Crystal record: Ba4Y2Mn7O15 (Cmmm)

The starting structure is that of Ba4Y2Cu7O15 (Cmmm), with Cu replaced by Mn.

Method
VASP relaxed the atoms and the lattice in PBE+U, with PBE PAW potentials (O, Mn_pv, Y_sv, Ba_sv_GW), a 520 eV cutoff, Gaussian smearing of 0.05 eV, U = 3.9 eV on Mn d and 6×5×5 k-points along the computed cell's own vectors. The spins are collinear and spin–orbit coupling is left out, so no moment has an orbital part. An atom's moment is the part within a sphere round it, so the atoms' moments needn't add up to the cell's. In a test, such moments on V to Ni lay typically 0.2 to 0.4 μB from measured ordered moments. In a test, a search of spin orders like the one below ended with antiparallel spins for three in four known antiferromagnets, and with parallel ones for seven in eight ferromagnets.

Computing times, on virtual CPUs of a shared server
Method | k-points | Work | Runs | Total CPU time
PBE+U (VASP) | 6×5×5 | 1 cell of 28 atoms, relaxed | 12 | 100 h
A total includes any relaxation, mostly from another method's geometry, and further runs for band edges, spin states, other properties or references, whose cells and meshes can differ.

The PBE+U formation energy is against the pure elements, each relaxed by the same method but with no U on Mn. It includes the fitted corrections of Wang et al. (2021) that the Materials Project uses: −0.687 eV for each O and −1.668 eV for each Mn. In a test on known compounds, such values lay typically 0.05 eV per atom from measured enthalpies, and over 0.18 in one case of ten. It doesn't show whether the crystal is stable against other compounds.

Structure
The crystal is orthorhombic (Cmmm). Its 28-atom cell in fractional coordinates:
a, b, c = 3.932, 4.097, 25.887 Å; α, β, γ = 85.46°, 90°, 90°
O 0 0.5897 0.8207
O 0 0.4103 0.1793
O 0 0.7313 0.5375
O 0 0.2687 0.4625
O 0.5 0.0846 0.8307
O 0.5 0.9154 0.1693
O 0 0.0386 0.9228
O 0 0.9614 0.0772
O 0 0.1915 0.617
O 0 0.8085 0.383
O 0.5 0.1392 0.7216
O 0.5 0.8608 0.2784
O 0 0.6452 0.7096
O 0 0.3548 0.2904
O 0 0.5 0
Mn 0 0.0796 0.8408
Mn 0 0.9204 0.1592
Mn 0 0.1501 0.6999
Mn 0 0.8499 0.3001
Mn 0 0 0
Mn 0 0.2297 0.5405
Mn 0 0.7703 0.4595
Y 0.5 0.6151 0.7698
Y 0.5 0.3849 0.2302
Ba 0.5 0.6875 0.6251
Ba 0.5 0.3125 0.3749
Ba 0.5 0.5423 0.9154
Ba 0.5 0.4577 0.0846

Spin moments in μB, in the same order of atoms:
PBE+U: 0.01 0.01 0.00 0.00 0.00 0.00 0.03 0.03 0.02 0.02 0.03 0.03 0.02 0.02 0.00 4.33 4.33 4.41 4.41 4.26 4.29 4.29 0.02 0.02 0.00 0.00 0.00 0.00

Results
Net spin moment of the 28-atom cell: PBE+U gives 32.19 μB
Formation energy: PBE+U gives −2.602 eV/atom
Volume: PBE+U gives 14.85 Å³ per atom

In PBE+U the state given has parallel spins, and no gap or one of under 0.1 eV. Its spins started with sizes of 5 μB on Mn. The crystal was first relaxed from a start with parallel spins, and two other patterns of signs were then tried at that geometry. The first state is the one given. The nearest other had antiparallel spins that don't cancel, with a net moment of 4.77 μB for this cell, and lay 6 meV per atom of Mn above it. So small a difference leaves the true order open. The relaxation kept the symmetry of the atoms and their starting spins. Any distortions of under 0.02 Å were then averaged out.